Relaxed structures: Fe4As3PSe4

The As and P atoms of Fe4As3PSe4 were arranged in different patterns on the sites that they share. All patterns used one cell of 24 atoms with 8 of these sites, and the atoms and the lattice relaxed.

Fe4As3PSe4 (P1), P1 order with 50% unlike pairs, relaxed in HSE06 (VASP):
24
Lattice="3.5841 0.0052 -5.3162 2.2524 5.7897 5.325 2.2705 -5.8189 5.3483" pbc="T T T"
Fe 2.898 0.038 -4.121
As 2.841 -0.781 -1.881
Se 4.43 0.74 -0.828
Se 1.422 -0.747 0.846
Se 4.367 -2.198 0.875
Se 4.358 3.607 0.864
Fe 2.196 -2.913 1.205
Fe 5.16 0.023 1.216
Fe 2.187 2.891 1.194
P 5.935 -3.671 1.913
As 3.007 0.778 1.904
P 5.926 2.133 1.902
As 2.172 -2.136 3.447
As 2.163 3.669 3.436
As 5.102 -0.795 3.456
Fe 5.889 -2.942 4.142
Fe 5.88 2.862 4.13
Fe 2.963 -0.009 4.157
Se 3.765 -3.67 4.506
Se 6.691 0.725 4.509
Se 3.756 2.134 4.495
Se 3.684 -0.762 6.183
As 5.268 0.763 7.241
Fe 5.225 -0.024 9.494

Fe4As3PSe4 (P1), P1 order with 50% unlike pairs, relaxed in PBEsol (VASP):
24
Lattice="3.5864 0.0052 -5.3182 2.2605 5.7295 5.3315 2.2929 -5.7728 5.3646" pbc="T T T"
Fe 2.904 0.054 -4.111
As 2.828 -0.803 -1.895
Se 4.455 0.759 -0.81
Se 1.414 -0.774 0.84
Se 4.365 -2.147 0.874
Se 4.349 3.604 0.857
Fe 2.202 -2.898 1.221
Fe 5.181 0.032 1.237
Fe 2.185 2.853 1.205
As 3.038 0.792 1.926
P 5.972 2.066 1.936
P 5.988 -3.686 1.952
As 2.166 -2.096 3.441
As 2.15 3.655 3.424
As 5.105 -0.825 3.453
Fe 5.918 -2.92 4.146
Fe 5.902 2.831 4.13
Fe 2.978 -0.025 4.16
Se 3.801 -3.674 4.53
Se 6.732 0.738 4.538
Se 3.785 2.078 4.513
Se 3.69 -0.796 6.188
As 5.315 0.77 7.274
Fe 5.255 -0.046 9.508

Fe4As3PSe4 (P1), P1 order with 50% unlike pairs, relaxed in r2SCAN (VASP):
24
Lattice="3.6327 0.0062 -5.3929 2.2508 5.7816 5.3791 2.2776 -5.8215 5.4107" pbc="T T T"
Fe 2.931 0.053 -4.164
As 2.868 -0.793 -1.923
Se 4.49 0.754 -0.843
Se 1.413 -0.766 0.845
Se 4.38 -2.179 0.867
Se 4.367 3.623 0.851
Fe 2.198 -2.922 1.229
Fe 5.196 0.033 1.231
Fe 2.185 2.88 1.213
P 5.995 -3.697 1.936
As 3.032 0.785 1.927
P 5.982 2.105 1.92
As 2.174 -2.128 3.472
As 5.132 -0.813 3.472
As 2.161 3.674 3.456
Fe 5.927 2.858 4.143
Fe 5.941 -2.943 4.158
Fe 2.985 -0.021 4.185
Se 3.793 2.111 4.539
Se 3.807 -3.691 4.555
Se 6.754 0.734 4.552
Se 3.677 -0.786 6.24
As 5.296 0.765 7.322
Fe 5.249 -0.041 9.58

Fe4As3PSe4 (P-1), P-1 order with 50% unlike pairs, relaxed in PBEsol (VASP):
{"group": "P-1", "cell": {"a": 6.414, "b": 8.145, "c": 8.208, "alpha": 89.38, "beta": 67.28, "gamma": 67.23}, "sites": [["As", "2i", 0.1197, 0.6908, 0.0495], ["As", "2i", 0.122, 0.1865, 0.5484], ["As", "2i", 0.3796, 0.4499, 0.3126], ["Fe", "2i", 0.2079, 0.7631, 0.7604], ["Fe", "2i", 0.2147, 0.2535, 0.2558], ["Fe", "2i", 0.2939, 0.7413, 0.2415], ["Fe", "2i", 0.2952, 0.2344, 0.7435], ["P", "2i", 0.3812, 0.9489, 0.8114], ["Se", "2i", 0.1776, 0.5164, 0.6522], ["Se", "2i", 0.1852, 0.0127, 0.1407], ["Se", "2i", 0.3197, 0.852, 0.4847], ["Se", "2i", 0.3208, 0.3498, 0.9843]]}

Fe4As3PSe4 (P-1), P-1 order with 50% unlike pairs, relaxed in r2SCAN (VASP):
{"group": "P-1", "cell": {"a": 6.501, "b": 8.212, "c": 8.267, "alpha": 89.51, "beta": 67.07, "gamma": 67.07}, "sites": [["As", "2i", 0.1219, 0.6879, 0.0494], ["As", "2i", 0.1242, 0.1838, 0.5483], ["As", "2i", 0.3776, 0.4503, 0.3152], ["Fe", "2i", 0.21, 0.7628, 0.76], ["Fe", "2i", 0.2168, 0.2533, 0.2551], ["Fe", "2i", 0.292, 0.742, 0.2418], ["Fe", "2i", 0.2932, 0.2352, 0.7441], ["P", "2i", 0.3788, 0.9493, 0.8151], ["Se", "2i", 0.1768, 0.518, 0.651], ["Se", "2i", 0.1837, 0.0141, 0.1402], ["Se", "2i", 0.3209, 0.853, 0.4833], ["Se", "2i", 0.3219, 0.3508, 0.983]]}

Fe4As3PSe4 (P-1), P-1 order with 40% unlike pairs, relaxed in HSE06 (VASP):
{"group": "P-1", "cell": {"a": 6.412, "b": 8.18, "c": 8.223, "alpha": 90.07, "beta": 112.67, "gamma": 112.67}, "sites": [["As", "2i", 0.1228, 0.0661, 0.7016], ["As", "2i", 0.1233, 0.5667, 0.2011], ["As", "2i", 0.3771, 0.7989, 0.9324], ["Fe", "2i", 0.2057, 0.9914, 0.9929], ["Fe", "2i", 0.2139, 0.4914, 0.4928], ["Fe", "2i", 0.294, 0.5074, 0.0085], ["Fe", "2i", 0.2956, 0.0132, 0.5072], ["P", "2i", 0.3789, 0.3019, 0.4321], ["Se", "2i", 0.181, 0.7344, 0.6033], ["Se", "2i", 0.1858, 0.2349, 0.1131], ["Se", "2i", 0.318, 0.8948, 0.2661], ["Se", "2i", 0.3191, 0.3942, 0.7664]]}

Fe4As3PSe4 (P-1), P-1 order with 40% unlike pairs, relaxed in PBEsol (VASP):
{"group": "P-1", "cell": {"a": 6.416, "b": 8.143, "c": 8.207, "alpha": 89.39, "beta": 67.28, "gamma": 67.23}, "sites": [["As", "2i", 0.1203, 0.4391, 0.7987], ["As", "2i", 0.1213, 0.9381, 0.2992], ["As", "2i", 0.3789, 0.7008, 0.5631], ["Fe", "2i", 0.2062, 0.5084, 0.508], ["Fe", "2i", 0.2163, 0.0083, 0.0082], ["Fe", "2i", 0.2935, 0.9915, 0.492], ["Fe", "2i", 0.2957, 0.4842, 0.993], ["P", "2i", 0.3822, 0.1976, 0.0606], ["Se", "2i", 0.1789, 0.7647, 0.9014], ["Se", "2i", 0.1839, 0.2641, 0.3916], ["Se", "2i", 0.3196, 0.6004, 0.2347], ["Se", "2i", 0.3209, 0.1013, 0.7344]]}

Fe4As3PSe4 (P-1), P-1 order with 40% unlike pairs, relaxed in r2SCAN (VASP):
{"group": "P-1", "cell": {"a": 6.504, "b": 8.209, "c": 8.267, "alpha": 89.5, "beta": 67.06, "gamma": 67.05}, "sites": [["As", "2i", 0.1226, 0.436, 0.7984], ["As", "2i", 0.1235, 0.9353, 0.299], ["As", "2i", 0.377, 0.701, 0.5657], ["Fe", "2i", 0.2083, 0.508, 0.5074], ["Fe", "2i", 0.2183, 0.0079, 0.0077], ["Fe", "2i", 0.2915, 0.992, 0.4923], ["Fe", "2i", 0.2934, 0.4853, 0.9934], ["P", "2i", 0.3797, 0.198, 0.0642], ["Se", "2i", 0.1777, 0.7663, 0.9002], ["Se", "2i", 0.1825, 0.2656, 0.3912], ["Se", "2i", 0.3207, 0.6015, 0.2333], ["Se", "2i", 0.322, 0.1022, 0.7329]]}

Fe4As3PSe4 (P1), P1 order with 40% unlike pairs, relaxed in HSE06 (VASP):
24
Lattice="3.5842 0.0206 -5.3157 2.2624 5.782 5.3604 2.2616 -5.8253 5.3129" pbc="T T T"
Fe 2.887 0.007 -4.132
As 2.829 -0.775 -1.888
Se 4.419 0.757 -0.825
Se 4.322 -2.153 0.836
Se 1.451 -0.708 0.869
Se 4.38 3.601 0.898
Fe 2.184 -2.91 1.183
Fe 5.119 0.041 1.222
Fe 2.239 2.861 1.222
As 5.927 -3.693 1.899
P 3.012 0.761 1.907
P 5.926 2.136 1.917
As 2.165 -2.137 3.429
As 5.096 -0.79 3.453
As 2.176 3.666 3.465
Fe 2.952 0.003 4.12
Fe 5.878 2.867 4.143
Fe 5.889 -2.928 4.162
Se 3.768 -3.67 4.492
Se 6.689 0.724 4.513
Se 3.756 2.135 4.5
Se 3.666 -0.777 6.167
As 5.257 0.743 7.237
Fe 5.23 -0.032 9.5

Fe4As3PSe4 (P1), P1 order with 40% unlike pairs, relaxed in PBEsol (VASP):
24
Lattice="3.5862 0.0205 -5.318 2.277 5.7293 5.3715 2.2762 -5.7723 5.3241" pbc="T T T"
Fe 2.886 0.014 -4.129
As 2.815 -0.794 -1.904
Se 4.445 0.78 -0.806
Se 4.318 -2.1 0.834
Se 1.438 -0.735 0.86
Se 4.379 3.6 0.894
Fe 2.186 -2.894 1.198
Fe 5.135 0.057 1.246
Fe 2.251 2.822 1.237
As 5.968 -3.688 1.928
P 3.054 0.795 1.938
P 5.971 2.081 1.95
As 2.155 -2.091 3.419
As 5.096 -0.808 3.45
As 2.169 3.658 3.457
Fe 2.968 -0.003 4.117
Fe 5.903 2.847 4.146
Fe 5.91 -2.893 4.168
Se 3.799 -3.668 4.514
Se 6.728 0.747 4.538
Se 3.786 2.087 4.522
Se 3.67 -0.803 6.172
As 5.3 0.76 7.27
Fe 5.258 -0.04 9.513

Fe4As3PSe4 (P1), P1 order with 40% unlike pairs, relaxed in r2SCAN (VASP):
24
Lattice="3.6315 0.0207 -5.3922 2.2646 5.7796 5.4188 2.2643 -5.8234 5.3711" pbc="T T T"
Fe 2.913 0.014 -4.18
As 2.854 -0.785 -1.932
Se 4.481 0.773 -0.841
Se 4.335 -2.135 0.828
Se 1.436 -0.73 0.865
Se 4.393 3.62 0.886
Fe 2.183 -2.918 1.207
Fe 5.147 0.054 1.241
Fe 2.248 2.848 1.244
As 5.98 -3.706 1.916
P 3.043 0.782 1.935
P 5.976 2.117 1.936
As 2.166 -2.124 3.451
As 5.124 -0.801 3.469
As 2.179 3.674 3.489
Fe 2.977 -0.001 4.141
Fe 5.935 -2.922 4.181
Fe 5.927 2.872 4.158
Se 3.806 -3.687 4.542
Se 3.794 2.119 4.549
Se 6.75 0.74 4.554
Se 3.658 -0.793 6.226
As 5.282 0.753 7.32
Fe 5.253 -0.039 9.586
